Relaxed structures: CuAlO2

Hydrostatic pressure was applied to CuAlO2. The atoms and the lattice relaxed at each pressure.

CuAlO2 (R-3m), relaxed in vdW-DF (SIESTA):
{"group": "R-3m", "cell": {"a": 2.907, "c": 17.331}, "sites": [["Al", "3b", 0, 0, 0.5], ["Cu", "3a", 0, 0, 0], ["O", "6c", 0, 0, 0.1106]]}

CuAlO2 (R-3m), at 4 GPa, relaxed in PBEsol (VASP):
{"group": "R-3m", "cell": {"a": 2.824, "c": 16.866}, "sites": [["Al", "3b", 0, 0, 0.5], ["Cu", "3a", 0, 0, 0], ["O", "6c", 0, 0, 0.1094]]}

CuAlO2 (R-3m), at 4 GPa, relaxed in vdW-DF (SIESTA):
{"group": "R-3m", "cell": {"a": 2.878, "c": 17.243}, "sites": [["Al", "3b", 0, 0, 0.5], ["Cu", "3a", 0, 0, 0], ["O", "6c", 0, 0, 0.1104]]}

CuAlO2 (R-3m), at 8 GPa, relaxed in PBEsol (VASP):
{"group": "R-3m", "cell": {"a": 2.801, "c": 16.811}, "sites": [["Al", "3b", 0, 0, 0.5], ["Cu", "3a", 0, 0, 0], ["O", "6c", 0, 0, 0.1092]]}

CuAlO2 (R-3m), at 8 GPa, relaxed in vdW-DF (SIESTA):
{"group": "R-3m", "cell": {"a": 2.852, "c": 17.16}, "sites": [["Al", "3b", 0, 0, 0.5], ["Cu", "3a", 0, 0, 0], ["O", "6c", 0, 0, 0.1102]]}

CuAlO2 (R-3m), at 12 GPa, relaxed in PBEsol (VASP):
{"group": "R-3m", "cell": {"a": 2.779, "c": 16.76}, "sites": [["Al", "3b", 0, 0, 0.5], ["Cu", "3a", 0, 0, 0], ["O", "6c", 0, 0, 0.1091]]}

CuAlO2 (R-3m), at 12 GPa, relaxed in vdW-DF (SIESTA):
{"group": "R-3m", "cell": {"a": 2.827, "c": 17.092}, "sites": [["Al", "3b", 0, 0, 0.5], ["Cu", "3a", 0, 0, 0], ["O", "6c", 0, 0, 0.11]]}

CuAlO2 (R-3m), at 16 GPa, relaxed in PBEsol (VASP):
{"group": "R-3m", "cell": {"a": 2.758, "c": 16.713}, "sites": [["Al", "3b", 0, 0, 0.5], ["Cu", "3a", 0, 0, 0], ["O", "6c", 0, 0, 0.1089]]}

CuAlO2 (R-3m), at 16 GPa, relaxed in PBE (Quantum ESPRESSO):
{"group": "R-3m", "cell": {"a": 2.786, "c": 16.876}, "sites": [["Al", "3b", 0, 0, 0.5], ["Cu", "3a", 0, 0, 0], ["O", "6c", 0, 0, 0.1092]]}

CuAlO2 (R-3m), at 16 GPa, relaxed in vdW-DF (SIESTA):
{"group": "R-3m", "cell": {"a": 2.806, "c": 17.028}, "sites": [["Al", "3b", 0, 0, 0.5], ["Cu", "3a", 0, 0, 0], ["O", "6c", 0, 0, 0.1098]]}
